Relaxed structures: Cd3Hg2ZnS6

In Cd3Hg2ZnS6, every Cd atom was replaced by Be, Mg or Pb. Each began in the structure of Cd3Hg2ZnS6, and the atoms and the lattice relaxed within its symmetry.

Cd3Hg2ZnS6 (P3m1), relaxed in HSE06 (our DFT code):
{"group": "P3m1", "cell": {"a": 4.116, "c": 20.222}, "sites": [["Cd", "1b", "1/3", "2/3", 0.3381], ["Cd", "1c", "2/3", "1/3", 0.5079], ["Cd", "1c", "2/3", "1/3", 0.8256], ["Hg", "1b", "1/3", "2/3", 0.9969], ["Hg", "1c", "2/3", "1/3", 0.1685], ["S", "1b", "1/3", "2/3", 0.1232], ["S", "1b", "1/3", "2/3", 0.464], ["S", "1b", "1/3", "2/3", 0.7827], ["S", "1c", "2/3", "1/3", 0.2948], ["S", "1c", "2/3", "1/3", 0.634], ["S", "1c", "2/3", "1/3", 0.9517], ["Zn", "1b", "1/3", "2/3", 0.6665]]}

Cd3Hg2ZnS6 (P3m1), relaxed in r2SCAN+SOC (our DFT code):
{"group": "P3m1", "cell": {"a": 4.1, "c": 20.212}, "sites": [["Cd", "1b", "1/3", "2/3", 0.3384], ["Cd", "1c", "2/3", "1/3", 0.5085], ["Cd", "1c", "2/3", "1/3", 0.8255], ["Hg", "1b", "1/3", "2/3", 0.9972], ["Hg", "1c", "2/3", "1/3", 0.1687], ["S", "1b", "1/3", "2/3", 0.1229], ["S", "1b", "1/3", "2/3", 0.464], ["S", "1b", "1/3", "2/3", 0.7819], ["S", "1c", "2/3", "1/3", 0.2945], ["S", "1c", "2/3", "1/3", 0.6345], ["S", "1c", "2/3", "1/3", 0.9513], ["Zn", "1b", "1/3", "2/3", 0.6666]]}

Cd3Hg2ZnS6 (P3m1), relaxed in MS0 (VASP):
{"group": "P3m1", "cell": {"a": 4.116, "c": 20.262}, "sites": [["Cd", "1b", "1/3", "2/3", 0.338], ["Cd", "1c", "2/3", "1/3", 0.5083], ["Cd", "1c", "2/3", "1/3", 0.8259], ["Hg", "1b", "1/3", "2/3", 0.9971], ["Hg", "1c", "2/3", "1/3", 0.1684], ["S", "1b", "1/3", "2/3", 0.1229], ["S", "1b", "1/3", "2/3", 0.4639], ["S", "1b", "1/3", "2/3", 0.7823], ["S", "1c", "2/3", "1/3", 0.2943], ["S", "1c", "2/3", "1/3", 0.6344], ["S", "1c", "2/3", "1/3", 0.9517], ["Zn", "1b", "1/3", "2/3", 0.6667]]}

Cd3Hg2ZnS6 (P3m1), relaxed in HISS+SOC (our DFT code):
{"group": "P3m1", "cell": {"a": 4.084, "c": 20.075}, "sites": [["Cd", "1b", "1/3", "2/3", 0.3375], ["Cd", "1c", "2/3", "1/3", 0.5078], ["Cd", "1c", "2/3", "1/3", 0.8264], ["Hg", "1b", "1/3", "2/3", 0.9973], ["Hg", "1c", "2/3", "1/3", 0.1679], ["S", "1b", "1/3", "2/3", 0.1232], ["S", "1b", "1/3", "2/3", 0.4635], ["S", "1b", "1/3", "2/3", 0.7831], ["S", "1c", "2/3", "1/3", 0.2938], ["S", "1c", "2/3", "1/3", 0.6341], ["S", "1c", "2/3", "1/3", 0.9526], ["Zn", "1b", "1/3", "2/3", 0.6668]]}

Be3Hg2ZnS6 (P3m1), relaxed in PBEsol (our DFT code):
{"group": "P3m1", "cell": {"a": 3.665, "c": 18.869}, "sites": [["Be", "1b", "1/3", "2/3", 0.3573], ["Be", "1c", "2/3", "1/3", 0.5026], ["Be", "1c", "2/3", "1/3", 0.8148], ["Hg", "1b", "1/3", "2/3", 0.9942], ["Hg", "1c", "2/3", "1/3", 0.1936], ["S", "1b", "1/3", "2/3", 0.1228], ["S", "1b", "1/3", "2/3", 0.4678], ["S", "1b", "1/3", "2/3", 0.7812], ["S", "1c", "2/3", "1/3", 0.3236], ["S", "1c", "2/3", "1/3", 0.6123], ["S", "1c", "2/3", "1/3", 0.9239], ["Zn", "1b", "1/3", "2/3", 0.6598]]}

Be3Hg2ZnS6 (P3m1), relaxed in LDA (VASP):
{"group": "P3m1", "cell": {"a": 3.636, "c": 18.767}, "sites": [["Be", "1b", "1/3", "2/3", 0.3577], ["Be", "1c", "2/3", "1/3", 0.5028], ["Be", "1c", "2/3", "1/3", 0.8141], ["Hg", "1b", "1/3", "2/3", 0.9941], ["Hg", "1c", "2/3", "1/3", 0.1942], ["S", "1b", "1/3", "2/3", 0.1227], ["S", "1b", "1/3", "2/3", 0.4681], ["S", "1b", "1/3", "2/3", 0.7808], ["S", "1c", "2/3", "1/3", 0.3241], ["S", "1c", "2/3", "1/3", 0.6124], ["S", "1c", "2/3", "1/3", 0.9231], ["Zn", "1b", "1/3", "2/3", 0.6598]]}

Be3Hg2ZnS6 (P3m1), relaxed in r2SCAN+SOC (our DFT code):
{"group": "P3m1", "cell": {"a": 3.689, "c": 18.983}, "sites": [["Be", "1b", "1/3", "2/3", 0.3574], ["Be", "1c", "2/3", "1/3", 0.5031], ["Be", "1c", "2/3", "1/3", 0.8155], ["Hg", "1b", "1/3", "2/3", 0.9943], ["Hg", "1c", "2/3", "1/3", 0.1932], ["S", "1b", "1/3", "2/3", 0.1226], ["S", "1b", "1/3", "2/3", 0.4675], ["S", "1b", "1/3", "2/3", 0.7811], ["S", "1c", "2/3", "1/3", 0.3228], ["S", "1c", "2/3", "1/3", 0.6124], ["S", "1c", "2/3", "1/3", 0.9243], ["Zn", "1b", "1/3", "2/3", 0.6599]]}

Be3Hg2ZnS6 (P3m1), relaxed in MS0 (VASP):
{"group": "P3m1", "cell": {"a": 3.689, "c": 18.995}, "sites": [["Be", "1b", "1/3", "2/3", 0.3577], ["Be", "1c", "2/3", "1/3", 0.503], ["Be", "1c", "2/3", "1/3", 0.8155], ["Hg", "1b", "1/3", "2/3", 0.9943], ["Hg", "1c", "2/3", "1/3", 0.1936], ["S", "1b", "1/3", "2/3", 0.1227], ["S", "1b", "1/3", "2/3", 0.4673], ["S", "1b", "1/3", "2/3", 0.7811], ["S", "1c", "2/3", "1/3", 0.3233], ["S", "1c", "2/3", "1/3", 0.6118], ["S", "1c", "2/3", "1/3", 0.924], ["Zn", "1b", "1/3", "2/3", 0.6598]]}

Be3Hg2ZnS6 (P3m1), relaxed in HISS+SOC (our DFT code):
{"group": "P3m1", "cell": {"a": 3.686, "c": 18.816}, "sites": [["Be", "1b", "1/3", "2/3", 0.3564], ["Be", "1c", "2/3", "1/3", 0.5024], ["Be", "1c", "2/3", "1/3", 0.8168], ["Hg", "1b", "1/3", "2/3", 0.9941], ["Hg", "1c", "2/3", "1/3", 0.1917], ["S", "1b", "1/3", "2/3", 0.1232], ["S", "1b", "1/3", "2/3", 0.4669], ["S", "1b", "1/3", "2/3", 0.7824], ["S", "1c", "2/3", "1/3", 0.3216], ["S", "1c", "2/3", "1/3", 0.6123], ["S", "1c", "2/3", "1/3", 0.9263], ["Zn", "1b", "1/3", "2/3", 0.66]]}

Mg3Hg2ZnS6 (P3m1), relaxed in HSE06 (our DFT code):
{"group": "P3m1", "cell": {"a": 4.049, "c": 19.708}, "sites": [["Hg", "1b", "1/3", "2/3", 0.9952], ["Hg", "1c", "2/3", "1/3", 0.1737], ["Mg", "1b", "1/3", "2/3", 0.3413], ["Mg", "1c", "2/3", "1/3", 0.5047], ["Mg", "1c", "2/3", "1/3", 0.8213], ["S", "1b", "1/3", "2/3", 0.1245], ["S", "1b", "1/3", "2/3", 0.4658], ["S", "1b", "1/3", "2/3", 0.7838], ["S", "1c", "2/3", "1/3", 0.3033], ["S", "1c", "2/3", "1/3", 0.6296], ["S", "1c", "2/3", "1/3", 0.9462], ["Zn", "1b", "1/3", "2/3", 0.6646]]}

Mg3Hg2ZnS6 (P3m1), relaxed in PBEsol (our DFT code):
{"group": "P3m1", "cell": {"a": 4.025, "c": 19.604}, "sites": [["Hg", "1b", "1/3", "2/3", 0.9954], ["Hg", "1c", "2/3", "1/3", 0.1735], ["Mg", "1b", "1/3", "2/3", 0.341], ["Mg", "1c", "2/3", "1/3", 0.5054], ["Mg", "1c", "2/3", "1/3", 0.8211], ["S", "1b", "1/3", "2/3", 0.1241], ["S", "1b", "1/3", "2/3", 0.4659], ["S", "1b", "1/3", "2/3", 0.7831], ["S", "1c", "2/3", "1/3", 0.3026], ["S", "1c", "2/3", "1/3", 0.6308], ["S", "1c", "2/3", "1/3", 0.9464], ["Zn", "1b", "1/3", "2/3", 0.6646]]}

Mg3Hg2ZnS6 (P3m1), relaxed in LDA (VASP):
{"group": "P3m1", "cell": {"a": 3.988, "c": 19.465}, "sites": [["Hg", "1b", "1/3", "2/3", 0.9954], ["Hg", "1c", "2/3", "1/3", 0.1742], ["Mg", "1b", "1/3", "2/3", 0.3415], ["Mg", "1c", "2/3", "1/3", 0.5056], ["Mg", "1c", "2/3", "1/3", 0.8206], ["S", "1b", "1/3", "2/3", 0.124], ["S", "1b", "1/3", "2/3", 0.4661], ["S", "1b", "1/3", "2/3", 0.7826], ["S", "1c", "2/3", "1/3", 0.3032], ["S", "1c", "2/3", "1/3", 0.6307], ["S", "1c", "2/3", "1/3", 0.9456], ["Zn", "1b", "1/3", "2/3", 0.6644]]}

Mg3Hg2ZnS6 (P3m1), relaxed in r2SCAN+SOC (our DFT code):
{"group": "P3m1", "cell": {"a": 4.035, "c": 19.722}, "sites": [["Hg", "1b", "1/3", "2/3", 0.9957], ["Hg", "1c", "2/3", "1/3", 0.174], ["Mg", "1b", "1/3", "2/3", 0.3413], ["Mg", "1c", "2/3", "1/3", 0.5052], ["Mg", "1c", "2/3", "1/3", 0.8211], ["S", "1b", "1/3", "2/3", 0.1241], ["S", "1b", "1/3", "2/3", 0.4657], ["S", "1b", "1/3", "2/3", 0.7832], ["S", "1c", "2/3", "1/3", 0.3031], ["S", "1c", "2/3", "1/3", 0.63], ["S", "1c", "2/3", "1/3", 0.9458], ["Zn", "1b", "1/3", "2/3", 0.6648]]}

Mg3Hg2ZnS6 (P3m1), relaxed in MS0 (VASP):
{"group": "P3m1", "cell": {"a": 4.043, "c": 19.729}, "sites": [["Hg", "1b", "1/3", "2/3", 0.9957], ["Hg", "1c", "2/3", "1/3", 0.175], ["Mg", "1b", "1/3", "2/3", 0.3417], ["Mg", "1c", "2/3", "1/3", 0.5047], ["Mg", "1c", "2/3", "1/3", 0.8209], ["S", "1b", "1/3", "2/3", 0.1247], ["S", "1b", "1/3", "2/3", 0.4658], ["S", "1b", "1/3", "2/3", 0.7829], ["S", "1c", "2/3", "1/3", 0.3043], ["S", "1c", "2/3", "1/3", 0.629], ["S", "1c", "2/3", "1/3", 0.9458], ["Zn", "1b", "1/3", "2/3", 0.6636]]}

Mg3Hg2ZnS6 (P3m1), relaxed in HISS+SOC (our DFT code):
{"group": "P3m1", "cell": {"a": 4.026, "c": 19.592}, "sites": [["Hg", "1b", "1/3", "2/3", 0.9957], ["Hg", "1c", "2/3", "1/3", 0.1727], ["Mg", "1b", "1/3", "2/3", 0.3403], ["Mg", "1c", "2/3", "1/3", 0.5047], ["Mg", "1c", "2/3", "1/3", 0.8223], ["S", "1b", "1/3", "2/3", 0.1245], ["S", "1b", "1/3", "2/3", 0.4651], ["S", "1b", "1/3", "2/3", 0.7842], ["S", "1c", "2/3", "1/3", 0.3018], ["S", "1c", "2/3", "1/3", 0.63], ["S", "1c", "2/3", "1/3", 0.9477], ["Zn", "1b", "1/3", "2/3", 0.665]]}

Pb3Hg2ZnS6 (P3m1), unstable to distortion according to a learned potential, relaxed in PBEsol (our DFT code):
{"group": "P3m1", "cell": {"a": 4.086, "c": 23.262}, "sites": [["Hg", "1b", "1/3", "2/3", 0.0061], ["Hg", "1c", "2/3", "1/3", 0.1533], ["Pb", "1b", "1/3", "2/3", 0.3257], ["Pb", "1c", "2/3", "1/3", 0.5171], ["Pb", "1c", "2/3", "1/3", 0.8369], ["S", "1b", "1/3", "2/3", 0.1188], ["S", "1b", "1/3", "2/3", 0.4564], ["S", "1b", "1/3", "2/3", 0.7771], ["S", "1c", "2/3", "1/3", 0.2663], ["S", "1c", "2/3", "1/3", 0.6511], ["S", "1c", "2/3", "1/3", 0.9704], ["Zn", "1b", "1/3", "2/3", 0.6747]]}

Pb3Hg2ZnS6 (P3m1), unstable to distortion according to a learned potential, relaxed in r2SCAN (our DFT code):
{"group": "P3m1", "cell": {"a": 4.11, "c": 23.705}, "sites": [["Hg", "1b", "1/3", "2/3", 0.0061], ["Hg", "1c", "2/3", "1/3", 0.1521], ["Pb", "1b", "1/3", "2/3", 0.3241], ["Pb", "1c", "2/3", "1/3", 0.5167], ["Pb", "1c", "2/3", "1/3", 0.8362], ["S", "1b", "1/3", "2/3", 0.1191], ["S", "1b", "1/3", "2/3", 0.4572], ["S", "1b", "1/3", "2/3", 0.7776], ["S", "1c", "2/3", "1/3", 0.2657], ["S", "1c", "2/3", "1/3", 0.6526], ["S", "1c", "2/3", "1/3", 0.9713], ["Zn", "1b", "1/3", "2/3", 0.6754]]}

Pb3Hg2ZnS6 (P3m1), unstable to distortion according to a learned potential, relaxed in LDA (VASP):
{"group": "P3m1", "cell": {"a": 4.04, "c": 23.086}, "sites": [["Hg", "1b", "1/3", "2/3", 0.0063], ["Hg", "1c", "2/3", "1/3", 0.1546], ["Pb", "1b", "1/3", "2/3", 0.3268], ["Pb", "1c", "2/3", "1/3", 0.5178], ["Pb", "1c", "2/3", "1/3", 0.8369], ["S", "1b", "1/3", "2/3", 0.1183], ["S", "1b", "1/3", "2/3", 0.4564], ["S", "1b", "1/3", "2/3", 0.7761], ["S", "1c", "2/3", "1/3", 0.2666], ["S", "1c", "2/3", "1/3", 0.6507], ["S", "1c", "2/3", "1/3", 0.9692], ["Zn", "1b", "1/3", "2/3", 0.6743]]}

Pb3Hg2ZnS6 (P3m1), unstable to distortion according to a learned potential, relaxed in r2SCAN+SOC (our DFT code):
{"group": "P3m1", "cell": {"a": 4.09, "c": 23.86}, "sites": [["Hg", "1b", "1/3", "2/3", 0.0063], ["Hg", "1c", "2/3", "1/3", 0.1512], ["Pb", "1b", "1/3", "2/3", 0.3229], ["Pb", "1c", "2/3", "1/3", 0.5164], ["Pb", "1c", "2/3", "1/3", 0.8365], ["S", "1b", "1/3", "2/3", 0.1191], ["S", "1b", "1/3", "2/3", 0.4571], ["S", "1b", "1/3", "2/3", 0.7779], ["S", "1c", "2/3", "1/3", 0.2645], ["S", "1c", "2/3", "1/3", 0.6536], ["S", "1c", "2/3", "1/3", 0.9728], ["Zn", "1b", "1/3", "2/3", 0.6756]]}

Pb3Hg2ZnS6 (P3m1), unstable to distortion according to a learned potential, relaxed in MS0 (VASP):
{"group": "P3m1", "cell": {"a": 4.124, "c": 23.596}, "sites": [["Hg", "1b", "1/3", "2/3", 0.0056], ["Hg", "1c", "2/3", "1/3", 0.1522], ["Pb", "1b", "1/3", "2/3", 0.3248], ["Pb", "1c", "2/3", "1/3", 0.5162], ["Pb", "1c", "2/3", "1/3", 0.8364], ["S", "1b", "1/3", "2/3", 0.1198], ["S", "1b", "1/3", "2/3", 0.457], ["S", "1b", "1/3", "2/3", 0.7777], ["S", "1c", "2/3", "1/3", 0.2666], ["S", "1c", "2/3", "1/3", 0.6515], ["S", "1c", "2/3", "1/3", 0.972], ["Zn", "1b", "1/3", "2/3", 0.6741]]}

Pb3Hg2ZnS6 (P3m1), unstable to distortion according to a learned potential, relaxed in HISS+SOC (our DFT code):
{"group": "P3m1", "cell": {"a": 4.07, "c": 23.986}, "sites": [["Hg", "1b", "1/3", "2/3", 0.0063], ["Hg", "1c", "2/3", "1/3", 0.1491], ["Pb", "1b", "1/3", "2/3", 0.3202], ["Pb", "1c", "2/3", "1/3", 0.5149], ["Pb", "1c", "2/3", "1/3", 0.8363], ["S", "1b", "1/3", "2/3", 0.1202], ["S", "1b", "1/3", "2/3", 0.4573], ["S", "1b", "1/3", "2/3", 0.7796], ["S", "1c", "2/3", "1/3", 0.2635], ["S", "1c", "2/3", "1/3", 0.655], ["S", "1c", "2/3", "1/3", 0.9759], ["Zn", "1b", "1/3", "2/3", 0.6758]]}

Mg3Hg2ZnS6 (P3m1), held on the lattice of Cd3Hg2ZnS6, relaxed in HSE06 (our DFT code):
{"group": "P3m1", "cell": {"a": 4.117, "c": 20.22}, "sites": [["Hg", "1b", "1/3", "2/3", 0.9955], ["Hg", "1c", "2/3", "1/3", 0.1731], ["Mg", "1b", "1/3", "2/3", 0.341], ["Mg", "1c", "2/3", "1/3", 0.505], ["Mg", "1c", "2/3", "1/3", 0.8222], ["S", "1b", "1/3", "2/3", 0.1244], ["S", "1b", "1/3", "2/3", 0.4651], ["S", "1b", "1/3", "2/3", 0.7838], ["S", "1c", "2/3", "1/3", 0.3021], ["S", "1c", "2/3", "1/3", 0.6295], ["S", "1c", "2/3", "1/3", 0.9469], ["Zn", "1b", "1/3", "2/3", 0.6656]]}

Mg3Hg2ZnS6 (P3m1), held on the lattice of Cd3Hg2ZnS6, relaxed in PBEsol (our DFT code):
{"group": "P3m1", "cell": {"a": 4.07, "c": 20.059}, "sites": [["Hg", "1b", "1/3", "2/3", 0.9959], ["Hg", "1c", "2/3", "1/3", 0.173], ["Mg", "1b", "1/3", "2/3", 0.3408], ["Mg", "1c", "2/3", "1/3", 0.5058], ["Mg", "1c", "2/3", "1/3", 0.822], ["S", "1b", "1/3", "2/3", 0.1238], ["S", "1b", "1/3", "2/3", 0.4651], ["S", "1b", "1/3", "2/3", 0.7829], ["S", "1c", "2/3", "1/3", 0.3013], ["S", "1c", "2/3", "1/3", 0.6306], ["S", "1c", "2/3", "1/3", 0.947], ["Zn", "1b", "1/3", "2/3", 0.6657]]}

Mg3Hg2ZnS6 (P3m1), held on the lattice of Cd3Hg2ZnS6, relaxed in r2SCAN (our DFT code):
{"group": "P3m1", "cell": {"a": 4.105, "c": 20.246}, "sites": [["Hg", "1b", "1/3", "2/3", 0.9956], ["Hg", "1c", "2/3", "1/3", 0.1739], ["Mg", "1b", "1/3", "2/3", 0.3417], ["Mg", "1c", "2/3", "1/3", 0.5057], ["Mg", "1c", "2/3", "1/3", 0.8213], ["S", "1b", "1/3", "2/3", 0.1239], ["S", "1b", "1/3", "2/3", 0.4655], ["S", "1b", "1/3", "2/3", 0.7828], ["S", "1c", "2/3", "1/3", 0.3027], ["S", "1c", "2/3", "1/3", 0.6298], ["S", "1c", "2/3", "1/3", 0.9456], ["Zn", "1b", "1/3", "2/3", 0.6656]]}

Mg3Hg2ZnS6 (P3m1), held on the lattice of Cd3Hg2ZnS6, relaxed in LDA (VASP):
{"group": "P3m1", "cell": {"a": 4.033, "c": 19.928}, "sites": [["Hg", "1b", "1/3", "2/3", 0.996], ["Hg", "1c", "2/3", "1/3", 0.1736], ["Mg", "1b", "1/3", "2/3", 0.3412], ["Mg", "1c", "2/3", "1/3", 0.506], ["Mg", "1c", "2/3", "1/3", 0.8218], ["S", "1b", "1/3", "2/3", 0.1237], ["S", "1b", "1/3", "2/3", 0.4652], ["S", "1b", "1/3", "2/3", 0.7825], ["S", "1c", "2/3", "1/3", 0.3017], ["S", "1c", "2/3", "1/3", 0.6306], ["S", "1c", "2/3", "1/3", 0.9463], ["Zn", "1b", "1/3", "2/3", 0.6655]]}

Mg3Hg2ZnS6 (P3m1), held on the lattice of Cd3Hg2ZnS6, relaxed in r2SCAN+SOC (our DFT code):
{"group": "P3m1", "cell": {"a": 4.1, "c": 20.211}, "sites": [["Hg", "1b", "1/3", "2/3", 0.9959], ["Hg", "1c", "2/3", "1/3", 0.1734], ["Mg", "1b", "1/3", "2/3", 0.341], ["Mg", "1c", "2/3", "1/3", 0.5055], ["Mg", "1c", "2/3", "1/3", 0.8219], ["S", "1b", "1/3", "2/3", 0.124], ["S", "1b", "1/3", "2/3", 0.4651], ["S", "1b", "1/3", "2/3", 0.7832], ["S", "1c", "2/3", "1/3", 0.3019], ["S", "1c", "2/3", "1/3", 0.6299], ["S", "1c", "2/3", "1/3", 0.9464], ["Zn", "1b", "1/3", "2/3", 0.6658]]}

Mg3Hg2ZnS6 (P3m1), held on the lattice of Cd3Hg2ZnS6, relaxed in MS0 (VASP):
{"group": "P3m1", "cell": {"a": 4.115, "c": 20.265}, "sites": [["Hg", "1b", "1/3", "2/3", 0.9954], ["Hg", "1c", "2/3", "1/3", 0.1736], ["Mg", "1b", "1/3", "2/3", 0.3411], ["Mg", "1c", "2/3", "1/3", 0.5051], ["Mg", "1c", "2/3", "1/3", 0.822], ["S", "1b", "1/3", "2/3", 0.1239], ["S", "1b", "1/3", "2/3", 0.4649], ["S", "1b", "1/3", "2/3", 0.7838], ["S", "1c", "2/3", "1/3", 0.3026], ["S", "1c", "2/3", "1/3", 0.6294], ["S", "1c", "2/3", "1/3", 0.9462], ["Zn", "1b", "1/3", "2/3", 0.6661]]}

Mg3Hg2ZnS6 (P3m1), held on the lattice of Cd3Hg2ZnS6, relaxed in HISS+SOC (our DFT code):
{"group": "P3m1", "cell": {"a": 4.084, "c": 20.076}, "sites": [["Hg", "1b", "1/3", "2/3", 0.9961], ["Hg", "1c", "2/3", "1/3", 0.1721], ["Mg", "1b", "1/3", "2/3", 0.3399], ["Mg", "1c", "2/3", "1/3", 0.505], ["Mg", "1c", "2/3", "1/3", 0.8233], ["S", "1b", "1/3", "2/3", 0.1243], ["S", "1b", "1/3", "2/3", 0.4644], ["S", "1b", "1/3", "2/3", 0.7841], ["S", "1c", "2/3", "1/3", 0.3004], ["S", "1c", "2/3", "1/3", 0.6299], ["S", "1c", "2/3", "1/3", 0.9484], ["Zn", "1b", "1/3", "2/3", 0.666]]}
